Relaxed structures: Mn5Co

In Mn5Co, every Co atom was replaced by Ni, Pd or Pt. Each began in the structure of Mn5Co, and the atoms and the lattice relaxed within its symmetry.

Mn5Co (Pmmm), relaxed in r2SCAN (VASP):
{"group": "Pmmm", "cell": {"a": 2.411, "b": 3.859, "c": 6.705}, "sites": [["Co", "1g", 0, 0.5, 0.5], ["Mn", "1a", 0, 0, 0], ["Mn", "2s", 0.5, 0, 0.3332], ["Mn", "2t", 0.5, 0.5, 0.1667]]}

Mn5Ni (Pmmm), relaxed in PBEsol (VASP):
{"group": "Pmmm", "cell": {"a": 2.427, "b": 3.845, "c": 6.687}, "sites": [["Mn", "1a", 0, 0, 0], ["Mn", "2s", 0.5, 0, 0.3292], ["Mn", "2t", 0.5, 0.5, 0.1654], ["Ni", "1g", 0, 0.5, 0.5]]}

Mn5Pd (Pmmm), relaxed in PBEsol (VASP):
{"group": "Pmmm", "cell": {"a": 2.507, "b": 3.892, "c": 6.843}, "sites": [["Mn", "1a", 0, 0, 0], ["Mn", "2s", 0.5, 0, 0.3152], ["Mn", "2t", 0.5, 0.5, 0.1576], ["Pd", "1g", 0, 0.5, 0.5]]}

Mn5Pt (Pmmm), relaxed in PBEsol (VASP):
{"group": "Pmmm", "cell": {"a": 2.53, "b": 3.901, "c": 6.817}, "sites": [["Mn", "1a", 0, 0, 0], ["Mn", "2s", 0.5, 0, 0.3175], ["Mn", "2t", 0.5, 0.5, 0.1569], ["Pt", "1g", 0, 0.5, 0.5]]}

Mn5Pt (Pmmm), held on the lattice of Mn5Co, relaxed in r2SCAN (VASP):
{"group": "Pmmm", "cell": {"a": 2.411, "b": 3.859, "c": 6.704}, "sites": [["Mn", "1a", 0, 0, 0], ["Mn", "2s", 0.5, 0, 0.3182], ["Mn", "2t", 0.5, 0.5, 0.1566], ["Pt", "1g", 0, 0.5, 0.5]]}

Mn5Pt (Pmmm), held on the lattice of Mn5Co, relaxed in PBEsol (VASP):
{"group": "Pmmm", "cell": {"a": 2.415, "b": 3.839, "c": 6.664}, "sites": [["Mn", "1a", 0, 0, 0], ["Mn", "2s", 0.5, 0, 0.3189], ["Mn", "2t", 0.5, 0.5, 0.1569], ["Pt", "1g", 0, 0.5, 0.5]]}
